Relaxed structures: GaAl3N4

Biaxial strain was applied to GaAl3N4 in the (001) plane. Positive strain is tensile. The atoms and the rest of the lattice relaxed, so that the only stress is the imposed one.

GaAl3N4 (P-43m), relaxed in vdW-DF2 (VASP):
{"group": "P-43m", "cell": {"a": 4.49}, "sites": [["Al", "3c", 0, 0.5, 0.5], ["Ga", "1a", 0, 0, 0], ["N", "4e", 0.2579, 0.2579, 0.2579]]}

GaAl3N4 (P-43m), relaxed in LAK (VASP):
{"group": "P-43m", "cell": {"a": 4.422}, "sites": [["Al", "3c", 0, 0.5, 0.5], ["Ga", "1a", 0, 0, 0], ["N", "4e", 0.2565, 0.2565, 0.2565]]}

GaAl3N4 (P-43m), -0.75% biaxial strain in the (001) plane, relaxed in r2SCAN (VASP):
{"group": "P-42m", "cell": {"a": 4.368, "c": 4.436}, "sites": [["Al", "1d", 0.5, 0.5, 0], ["Al", "2f", 0, 0.5, 0.5], ["Ga", "1a", 0, 0, 0], ["N", "4n", 0.256, 0.256, 0.2558]]}

GaAl3N4 (P-43m), -0.75% biaxial strain in the (001) plane, relaxed in PBEsol (Quantum ESPRESSO):
{"group": "P-42m", "cell": {"a": 4.376, "c": 4.445}, "sites": [["Al", "1d", 0.5, 0.5, 0], ["Al", "2f", 0, 0.5, 0.5], ["Ga", "1a", 0, 0, 0], ["N", "4n", 0.2554, 0.2554, 0.2552]]}

GaAl3N4 (P-43m), -0.75% biaxial strain in the (001) plane, relaxed in vdW-DF2 (VASP):
{"group": "P-42m", "cell": {"a": 4.456, "c": 4.521}, "sites": [["Al", "1d", 0.5, 0.5, 0], ["Al", "2f", 0, 0.5, 0.5], ["Ga", "1a", 0, 0, 0], ["N", "4n", 0.258, 0.258, 0.2578]]}

GaAl3N4 (P-43m), -0.75% biaxial strain in the (001) plane, relaxed in LAK (VASP):
{"group": "P-42m", "cell": {"a": 4.389, "c": 4.455}, "sites": [["Al", "1d", 0.5, 0.5, 0], ["Al", "2f", 0, 0.5, 0.5], ["Ga", "1a", 0, 0, 0], ["N", "4n", 0.2565, 0.2565, 0.2564]]}

GaAl3N4 (P-43m), +0.75% biaxial strain in the (001) plane, relaxed in r2SCAN (VASP):
{"group": "P-42m", "cell": {"a": 4.434, "c": 4.365}, "sites": [["Al", "1d", 0.5, 0.5, 0], ["Al", "2f", 0, 0.5, 0.5], ["Ga", "1a", 0, 0, 0], ["N", "4n", 0.2559, 0.2559, 0.2561]]}

GaAl3N4 (P-43m), +0.75% biaxial strain in the (001) plane, relaxed in PBEsol (Quantum ESPRESSO):
{"group": "P-42m", "cell": {"a": 4.442, "c": 4.372}, "sites": [["Al", "1d", 0.5, 0.5, 0], ["Al", "2f", 0, 0.5, 0.5], ["Ga", "1a", 0, 0, 0], ["N", "4n", 0.2553, 0.2553, 0.2554]]}

GaAl3N4 (P-43m), +0.75% biaxial strain in the (001) plane, relaxed in vdW-DF2 (VASP):
{"group": "P-42m", "cell": {"a": 4.524, "c": 4.458}, "sites": [["Al", "1d", 0.5, 0.5, 0], ["Al", "2f", 0, 0.5, 0.5], ["Ga", "1a", 0, 0, 0], ["N", "4n", 0.2579, 0.2579, 0.2581]]}

GaAl3N4 (P-43m), +0.75% biaxial strain in the (001) plane, relaxed in LAK (VASP):
{"group": "P-42m", "cell": {"a": 4.456, "c": 4.389}, "sites": [["Al", "1d", 0.5, 0.5, 0], ["Al", "2f", 0, 0.5, 0.5], ["Ga", "1a", 0, 0, 0], ["N", "4n", 0.2564, 0.2564, 0.2566]]}

GaAl3N4 (P-43m), +1.5% biaxial strain in the (001) plane, relaxed in r2SCAN (VASP):
{"group": "P-42m", "cell": {"a": 4.467, "c": 4.329}, "sites": [["Al", "1d", 0.5, 0.5, 0], ["Al", "2f", 0, 0.5, 0.5], ["Ga", "1a", 0, 0, 0], ["N", "4n", 0.2558, 0.2558, 0.2562]]}

GaAl3N4 (P-43m), +1.5% biaxial strain in the (001) plane, relaxed in PBEsol (Quantum ESPRESSO):
{"group": "P-42m", "cell": {"a": 4.475, "c": 4.334}, "sites": [["Al", "1d", 0.5, 0.5, 0], ["Al", "2f", 0, 0.5, 0.5], ["Ga", "1a", 0, 0, 0], ["N", "4n", 0.2552, 0.2552, 0.2556]]}

GaAl3N4 (P-43m), +1.5% biaxial strain in the (001) plane, relaxed in vdW-DF2 (VASP):
{"group": "P-42m", "cell": {"a": 4.557, "c": 4.426}, "sites": [["Al", "1d", 0.5, 0.5, 0], ["Al", "2f", 0, 0.5, 0.5], ["Ga", "1a", 0, 0, 0], ["N", "4n", 0.2578, 0.2578, 0.2582]]}

GaAl3N4 (P-43m), +1.5% biaxial strain in the (001) plane, relaxed in LAK (VASP):
{"group": "P-42m", "cell": {"a": 4.489, "c": 4.353}, "sites": [["Al", "1d", 0.5, 0.5, 0], ["Al", "2f", 0, 0.5, 0.5], ["Ga", "1a", 0, 0, 0], ["N", "4n", 0.2563, 0.2563, 0.2567]]}

GaAl3N4 (P-43m), +1.5% biaxial strain in the (001) plane, other dimensions held, relaxed in r2SCAN (VASP):
{"group": "P-42m", "cell": {"a": 4.467, "c": 4.401}, "sites": [["Al", "1d", 0.5, 0.5, 0], ["Al", "2f", 0, 0.5, 0.5], ["Ga", "1a", 0, 0, 0], ["N", "4n", 0.2559, 0.2559, 0.256]]}

GaAl3N4 (P-43m), +1.5% biaxial strain in the (001) plane, other dimensions held, relaxed in PBEsol (Quantum ESPRESSO):
{"group": "P-42m", "cell": {"a": 4.475, "c": 4.409}, "sites": [["Al", "1d", 0.5, 0.5, 0], ["Al", "2f", 0, 0.5, 0.5], ["Ga", "1a", 0, 0, 0], ["N", "4n", 0.2552, 0.2552, 0.2554]]}

GaAl3N4 (P-43m), +1.5% biaxial strain in the (001) plane, other dimensions held, relaxed in vdW-DF2 (VASP):
{"group": "P-42m", "cell": {"a": 4.557, "c": 4.49}, "sites": [["Al", "1d", 0.5, 0.5, 0], ["Al", "2f", 0, 0.5, 0.5], ["Ga", "1a", 0, 0, 0], ["N", "4n", 0.258, 0.258, 0.2581]]}

GaAl3N4 (P-43m), +1.5% biaxial strain in the (001) plane, other dimensions held, relaxed in LAK (VASP):
{"group": "P-42m", "cell": {"a": 4.489, "c": 4.422}, "sites": [["Al", "1d", 0.5, 0.5, 0], ["Al", "2f", 0, 0.5, 0.5], ["Ga", "1a", 0, 0, 0], ["N", "4n", 0.2564, 0.2564, 0.2566]]}
